Crystal record: GaB2N2As (Fmm2)

This crystal was built from AlB2N2As (Fmm2; itself made from BN by substitution) by replacing Al by Ga.

Method
We optimised the atoms and lattice with plane-wave r2SCAN+rVV10 in VASP, keeping the symmetry. We then ran the hybrid HSE06 (VASP) and RPA@r2SCAN (VASP) on the result. For comparison we relaxed it with rev-vdW-DF2 (VASP).

Computing times, on virtual CPUs of a shared AMD EPYC server
Method | k-points | One run
r2SCAN+rVV10 (VASP) | 11×11×11 | 3.4 min on 6 CPUs
rev-vdW-DF2 (VASP) | 11×11×11 | 3 min on 2 CPUs
LAK (VASP) | 11×11×11 | 6.7 min on 2 CPUs
TASK (VASP) | 11×11×11 | 4.5 min on 2 CPUs
DD-PBE0 (VASP) | 6×6×6 | 17 min on 16 CPUs
HSE06 (VASP) | 4×4×4 | 5.6 min on 12 CPUs
RPA@r2SCAN (VASP) | n/a | 58 min on 8 CPUs
One run is the wall time to compute the 6-atom cell from scratch, at fixed geometry with those k-points, plus any analysis of its bands, orbitals and charges, which differs between methods. One run of DD-PBE0 (VASP) leaves out the run for its permittivity. Semilocal runs correct the energies, forces and stresses of HSE06 (VASP) for a coarse k-mesh, and a single run's time leaves them out. The RPA's time for a cell covers about twenty starts of its program, on the primitive cell and several k-meshes, which count as one run.

A machine-learned potential finds that this structure, once disturbed, distorts and gains at least 90 meV per atom. The RPA's numerical error is about 5 meV per atom in a crystal with a clear gap and 15 in one without, or at times three times that, so it doesn't resolve smaller differences. The HSE06 k-mesh is coarse, which can put its gap about 0.05 eV off.

Properties
Property | r2SCAN+rVV10 | HSE06 | rev-vdW-DF2 | RPA@r2SCAN
Band gap (eV) | 1.09 | 1.54 | 0.67 | n/a
Formation energy (eV/atom) | −0.409 | n/a | −0.331 | −0.298
Volume per atom (Å³) | 12.29 | n/a | 12.39 | n/a
Harmonic-mean electron mass (m_e) | 0.348 | 0.338 | 0.347 | n/a
Harmonic-mean hole mass (m_e) | 0.86 | 0.97 | n/a | n/a

In r2SCAN+rVV10 the gap is indirect; the valence edge is mainly As p.

Structure
The crystal is orthorhombic (Fmm2). Its primitive cell in fractional coordinates:
a, b, c = 5.345, 3.998, 5.655 Å; α, β, γ = 64.61°, 42.51°, 72.88°
B 0.9396 0.3354 0.6646
B 0.3354 0.9396 0.0604
N 0.6503 0.0441 0.9559
N 0.0441 0.6503 0.3497
Ga 0.7403 0.7403 0.2597
As 0.2904 0.2904 0.7096

Ga has 1 As at 2.26 and 2 N at 1.93 Å; B has 1 As at 2.02 and 2 N at 1.45 to 1.46 Å.